Relaxed structures: RbZn2BO3Cl2

The amount of Cd in RbZn2BO3Cl2 was varied, by putting it in place of one Zn atom in cells of 63, 36 and 18 atoms. In each cell the atoms and the lattice relaxed.

RbZn2BO3Cl2 (R32), relaxed in HSE06:
{"group": "R32", "cell": {"a": 4.978, "c": 27.805}, "sites": [["B", "3b", 0, 0, 0.5], ["Cl", "6c", 0, 0, 0.2744], ["O", "9e", 0, 0.7244, 0.5], ["Rb", "3a", 0, 0, 0], ["Zn", "6c", 0, 0, 0.1926]]}

RbZn2BO3Cl2 (R32), relaxed in r2SCAN+D3(BJ):
{"group": "R32", "cell": {"a": 4.964, "c": 26.99}, "sites": [["B", "3b", 0, 0, 0.5], ["Cl", "6c", 0, 0, 0.2762], ["O", "9e", 0, 0.7234, 0.5], ["Rb", "3a", 0, 0, 0], ["Zn", "6c", 0, 0, 0.1928]]}

Cd substituting for Zn in RbZn2BO3Cl2 (R32), 7.14% Cd, relaxed in HSE06:
{"group": "R3", "cell": {"a": 13.21, "c": 27.939}, "sites": [["B", "3a", 0, 0, 0.7863], ["B", "9b", 0.0468, 0.2377, 0.4531], ["B", "9b", 0.1389, 0.7137, 0.7861], ["Cd", "3a", 0, 0, 0.0829], ["Cl", "3a", 0, 0, 0.5601], ["Cl", "3a", 0, 0, 0.9963], ["Cl", "9b", 0.0479, 0.2399, 0.6792], ["Cl", "9b", 0.0515, 0.2364, 0.2267], ["Cl", "9b", 0.143, 0.7157, 0.0126], ["Cl", "9b", 0.143, 0.7164, 0.5602], ["O", "9b", 0.0218, 0.6774, 0.7857], ["O", "9b", 0.034, 0.8748, 0.1185], ["O", "9b", 0.0396, 0.9218, 0.7864], ["O", "9b", 0.073, 0.9135, 0.4529], ["O", "9b", 0.1244, 0.3559, 0.4532], ["O", "9b", 0.1355, 0.3977, 0.12], ["O", "9b", 0.1688, 0.3891, 0.7866], ["Rb", "3a", 0, 0, 0.288], ["Rb", "9b", 0.0503, 0.2453, 0.9486], ["Rb", "9b", 0.1426, 0.7134, 0.287], ["Zn", "3a", 0, 0, 0.4785], ["Zn", "9b", 0.0471, 0.2381, 0.1454], ["Zn", "9b", 0.0485, 0.2387, 0.7606], ["Zn", "9b", 0.1422, 0.7136, 0.0942], ["Zn", "9b", 0.1461, 0.7166, 0.4789]]}

Cd substituting for Zn in RbZn2BO3Cl2 (R32), 7.14% Cd, relaxed in PBEsol:
{"group": "R3", "cell": {"a": 13.195, "c": 27.085}, "sites": [["B", "3a", 0, 0, 0.928], ["B", "9b", 0.0471, 0.8055, 0.5948], ["B", "9b", 0.1424, 0.429, 0.9279], ["Cd", "3a", 0, 0, 0.6322], ["Cl", "3a", 0, 0, 0.1524], ["Cl", "3a", 0, 0, 0.7207], ["Cl", "9b", 0.0489, 0.8094, 0.3703], ["Cl", "9b", 0.0497, 0.8098, 0.8188], ["Cl", "9b", 0.1411, 0.4266, 0.7036], ["Cl", "9b", 0.1489, 0.4301, 0.1523], ["O", "9b", 0.0105, 0.6561, 0.2619], ["O", "9b", 0.0232, 0.4582, 0.5943], ["O", "9b", 0.0554, 0.5014, 0.2608], ["O", "9b", 0.0639, 0.469, 0.9276], ["O", "9b", 0.1185, 0.0787, 0.9279], ["O", "9b", 0.1591, 0.0868, 0.2615], ["O", "9b", 0.1591, 0.1246, 0.5959], ["Rb", "3a", 0, 0, 0.4261], ["Rb", "9b", 0.0466, 0.8094, 0.0938], ["Rb", "9b", 0.1383, 0.4212, 0.4325], ["Zn", "3a", 0, 0, 0.2355], ["Zn", "9b", 0.047, 0.8089, 0.2871], ["Zn", "9b", 0.0499, 0.8129, 0.9016], ["Zn", "9b", 0.1422, 0.4285, 0.2352], ["Zn", "9b", 0.1431, 0.4279, 0.6206]]}

Cd substituting for Zn in RbZn2BO3Cl2 (R32), 7.14% Cd, relaxed in r2SCAN:
{"group": "R3", "cell": {"a": 13.195, "c": 27.505}, "sites": [["B", "3a", 0, 0, 0.9279], ["B", "9b", 0.0471, 0.8054, 0.5948], ["B", "9b", 0.1424, 0.429, 0.9278], ["Cd", "3a", 0, 0, 0.6322], ["Cl", "3a", 0, 0, 0.1535], ["Cl", "3a", 0, 0, 0.7201], ["Cl", "9b", 0.0497, 0.8095, 0.369], ["Cl", "9b", 0.0499, 0.8093, 0.82], ["Cl", "9b", 0.1405, 0.4258, 0.7023], ["Cl", "9b", 0.1506, 0.4306, 0.1535], ["O", "9b", 0.0104, 0.6557, 0.262], ["O", "9b", 0.0228, 0.4579, 0.5943], ["O", "9b", 0.0557, 0.5018, 0.2606], ["O", "9b", 0.0642, 0.469, 0.9274], ["O", "9b", 0.1182, 0.0784, 0.9278], ["O", "9b", 0.1593, 0.0866, 0.2615], ["O", "9b", 0.1595, 0.1251, 0.5961], ["Rb", "3a", 0, 0, 0.4256], ["Rb", "9b", 0.0466, 0.8094, 0.0935], ["Rb", "9b", 0.1379, 0.4206, 0.433], ["Zn", "3a", 0, 0, 0.2359], ["Zn", "9b", 0.0471, 0.8088, 0.2866], ["Zn", "9b", 0.05, 0.813, 0.902], ["Zn", "9b", 0.1424, 0.4286, 0.2356], ["Zn", "9b", 0.143, 0.4277, 0.6201]]}

Cd substituting for Zn in RbZn2BO3Cl2 (R32), 7.14% Cd, relaxed in r2SCAN+D3(BJ):
{"group": "R3", "cell": {"a": 13.173, "c": 27.097}, "sites": [["B", "3a", 0, 0, 0.7865], ["B", "9b", 0.0467, 0.2376, 0.4533], ["B", "9b", 0.1389, 0.7138, 0.786], ["Cd", "3a", 0, 0, 0.0808], ["Cl", "3a", 0, 0, 0.562], ["Cl", "3a", 0, 0, 0.992], ["Cl", "9b", 0.0484, 0.2419, 0.6776], ["Cl", "9b", 0.0549, 0.2353, 0.2286], ["Cl", "9b", 0.1418, 0.7168, 0.5622], ["Cl", "9b", 0.1428, 0.7172, 0.0108], ["O", "9b", 0.0215, 0.6777, 0.7855], ["O", "9b", 0.0344, 0.8751, 0.1175], ["O", "9b", 0.0399, 0.9216, 0.7866], ["O", "9b", 0.0725, 0.9134, 0.4528], ["O", "9b", 0.1247, 0.3562, 0.4535], ["O", "9b", 0.1357, 0.3975, 0.1204], ["O", "9b", 0.1683, 0.3889, 0.7873], ["Rb", "3a", 0, 0, 0.2896], ["Rb", "9b", 0.0508, 0.2468, 0.947], ["Rb", "9b", 0.1431, 0.7134, 0.288], ["Zn", "3a", 0, 0, 0.4787], ["Zn", "9b", 0.0473, 0.2377, 0.1456], ["Zn", "9b", 0.0486, 0.239, 0.7607], ["Zn", "9b", 0.1423, 0.7139, 0.0941], ["Zn", "9b", 0.1461, 0.7166, 0.4793]]}

Cd substituting for Zn in RbZn2BO3Cl2 (R32), 12.5% Cd, relaxed in HSE06:
{"group": "R3", "cell": {"a": 10.01, "c": 28.052}, "sites": [["B", "3a", 0, 0, 0.5019], ["B", "9b", 0.1662, 0.3372, 0.834], ["Cd", "3a", 0, 0, 0.7979], ["Cl", "3a", 0, 0, 0.2742], ["Cl", "3a", 0, 0, 0.7115], ["Cl", "9b", 0.1661, 0.8278, 0.6078], ["Cl", "9b", 0.1678, 0.8299, 0.0611], ["O", "9b", 0.0274, 0.2033, 0.8335], ["O", "9b", 0.0316, 0.698, 0.834], ["O", "9b", 0.1374, 0.0004, 0.502], ["O", "9b", 0.1683, 0.4753, 0.8339], ["Rb", "3a", 0, 0, 0.0033], ["Rb", "9b", 0.0065, 0.5012, 0.9971], ["Zn", "3a", 0, 0, 0.1932], ["Zn", "9b", 0.0001, 0.5019, 0.1934], ["Zn", "9b", 0.1668, 0.8322, 0.1425]]}

Cd substituting for Zn in RbZn2BO3Cl2 (R32), 12.5% Cd, relaxed in PBEsol:
{"group": "R3", "cell": {"a": 9.998, "c": 27.201}, "sites": [["B", "3a", 0, 0, 0.0017], ["B", "9b", 0.1661, 0.3373, 0.3341], ["Cd", "3a", 0, 0, 0.2974], ["Cl", "3a", 0, 0, 0.2092], ["Cl", "3a", 0, 0, 0.7762], ["Cl", "9b", 0.1649, 0.8282, 0.1097], ["Cl", "9b", 0.1668, 0.8299, 0.5592], ["O", "9b", 0.0265, 0.2026, 0.3337], ["O", "9b", 0.031, 0.6973, 0.334], ["O", "9b", 0.1382, 0.0004, 0.0017], ["O", "9b", 0.1682, 0.4761, 0.334], ["Rb", "3a", 0, 0, 0.5027], ["Rb", "9b", 0.0066, 0.5008, 0.4974], ["Zn", "3a", 0, 0, 0.6937], ["Zn", "9b", 0.0007, 0.5024, 0.6938], ["Zn", "9b", 0.1666, 0.8322, 0.642]]}

Cd substituting for Zn in RbZn2BO3Cl2 (R32), 12.5% Cd, relaxed in r2SCAN:
{"group": "R3", "cell": {"a": 9.999, "c": 27.627}, "sites": [["B", "3a", 0, 0, 0.4979], ["B", "9b", 0.004, 0.4993, 0.4993], ["Cd", "3a", 0, 0, 0.2025], ["Cl", "3a", 0, 0, 0.29], ["Cl", "3a", 0, 0, 0.7253], ["Cl", "9b", 0.005, 0.5062, 0.7247], ["Cl", "9b", 0.0054, 0.5045, 0.2729], ["O", "9b", 0.0002, 0.6355, 0.4993], ["O", "9b", 0.0005, 0.1379, 0.4978], ["O", "9b", 0.0257, 0.1907, 0.833], ["O", "9b", 0.1568, 0.4635, 0.8331], ["Rb", "3a", 0, 0, 0.9963], ["Rb", "9b", 0.1674, 0.3402, 0.3363], ["Zn", "3a", 0, 0, 0.807], ["Zn", "9b", 0.0014, 0.5014, 0.1908], ["Zn", "9b", 0.1646, 0.8309, 0.1398]]}

Cd substituting for Zn in RbZn2BO3Cl2 (R32), 12.5% Cd, relaxed in r2SCAN+D3(BJ):
{"group": "R3", "cell": {"a": 9.982, "c": 27.212}, "sites": [["B", "3a", 0, 0, 0.0028], ["B", "9b", 0.1659, 0.3373, 0.3338], ["Cd", "3a", 0, 0, 0.2968], ["Cl", "3a", 0, 0, 0.2083], ["Cl", "3a", 0, 0, 0.7754], ["Cl", "9b", 0.1664, 0.8254, 0.11], ["Cl", "9b", 0.1683, 0.827, 0.5593], ["O", "9b", 0.0266, 0.203, 0.3334], ["O", "9b", 0.0314, 0.6978, 0.334], ["O", "9b", 0.1379, 0.0005, 0.0029], ["O", "9b", 0.1683, 0.476, 0.3332], ["Rb", "3a", 0, 0, 0.5054], ["Rb", "9b", 0.0068, 0.5002, 0.4965], ["Zn", "3a", 0, 0, 0.6929], ["Zn", "9b", 0.1645, 0.8308, 0.0273], ["Zn", "9b", 0.1672, 0.8316, 0.6424]]}

Cd substituting for Zn in RbZn2BO3Cl2 (R32), 25% Cd, relaxed in HSE06:
18
Lattice="2.5177 4.3607 0 2.5177 -4.3607 0 0 -2.9071 -18.8338" pbc="T T T"
Rb 2.518 1.454 -18.621
Cl 2.518 -1.454 -17.032
Zn 2.518 -1.454 -14.751
B 2.518 -4.361 -14.076
O 3.207 -3.169 -14.077
O 0.687 -1.193 -14.077
O 3.659 0.002 -14.077
Zn 2.518 1.454 -13.389
Cl 2.518 1.454 -11.116
Rb 2.518 -1.454 -9.489
Cl 2.518 -4.361 -7.903
Zn 2.518 -4.361 -5.634
B 2.518 1.454 -4.861
O 3.672 -3.015 -4.839
O 0.588 -1.672 -4.839
O 3.293 0.327 -4.839
Cd 2.518 -1.454 -3.879
Cl 2.518 -1.454 -1.422

Cd substituting for Zn in RbZn2BO3Cl2 (R32), 25% Cd, relaxed in PBEsol:
18
Lattice="2.5147 4.3555 0 2.5147 -4.3555 0 0 -2.9037 -18.2608" pbc="T T T"
Rb 2.515 1.452 -18.048
Cl 2.515 -1.452 -16.561
Zn 2.515 -1.452 -14.309
B 2.515 -4.356 -13.647
O 3.208 -3.159 -13.648
O 0.69 -1.198 -13.648
O 3.647 0.002 -13.648
Zn 2.515 1.452 -12.973
Cl 2.515 1.452 -10.728
Rb 2.515 -1.452 -9.204
Cl 2.515 -4.356 -7.721
Zn 2.515 -4.356 -5.484
O 3.66 -3.014 -4.695
O 0.589 -1.662 -4.695
O 3.295 0.321 -4.695
B 2.515 1.452 -4.715
Cd 2.515 -1.452 -3.744
Cl 2.515 -1.452 -1.314

Cd substituting for Zn in RbZn2BO3Cl2 (R32), 25% Cd, relaxed in r2SCAN:
18
Lattice="2.5156 4.3571 0 2.5156 -4.3571 0 0 -2.9048 -18.547" pbc="T T T"
Rb 2.516 1.452 -18.327
Cl 2.516 -1.452 -16.785
Zn 2.516 -1.452 -14.521
B 2.516 -4.357 -13.861
O 3.206 -3.164 -13.861
O 0.688 -1.195 -13.861
O 3.652 0.002 -13.861
Zn 2.516 1.452 -13.19
Cl 2.516 1.452 -10.931
Rb 2.516 -1.452 -9.356
Cl 2.516 -4.357 -7.812
Zn 2.516 -4.357 -5.563
O 3.666 -3.023 -4.767
O 0.58 -1.664 -4.767
O 3.301 0.33 -4.767
B 2.516 1.452 -4.789
Cd 2.516 -1.452 -3.816
Cl 2.516 -1.452 -1.362

Cd substituting for Zn in RbZn2BO3Cl2 (R32), 25% Cd, relaxed in r2SCAN+D3(BJ):
18
Lattice="2.5113 4.3497 0 2.5113 -4.3497 0 0 -2.8998 -18.2773" pbc="T T T"
Rb 2.511 1.45 -18.057
Cl 2.511 -1.45 -16.568
Zn 2.511 -1.45 -14.312
B 2.511 -4.35 -13.655
O 3.201 -3.158 -13.656
O 0.687 -1.194 -13.656
O 3.645 0.002 -13.656
Zn 2.511 1.45 -12.987
Cl 2.511 1.45 -10.737
Rb 2.511 -1.45 -9.222
Cl 2.511 -4.35 -7.738
Zn 2.511 -4.35 -5.497
O 3.659 -3.018 -4.702
O 0.58 -1.66 -4.702
O 3.295 0.328 -4.702
B 2.511 1.45 -4.724
Cd 2.511 -1.45 -3.753
Cl 2.511 -1.45 -1.308
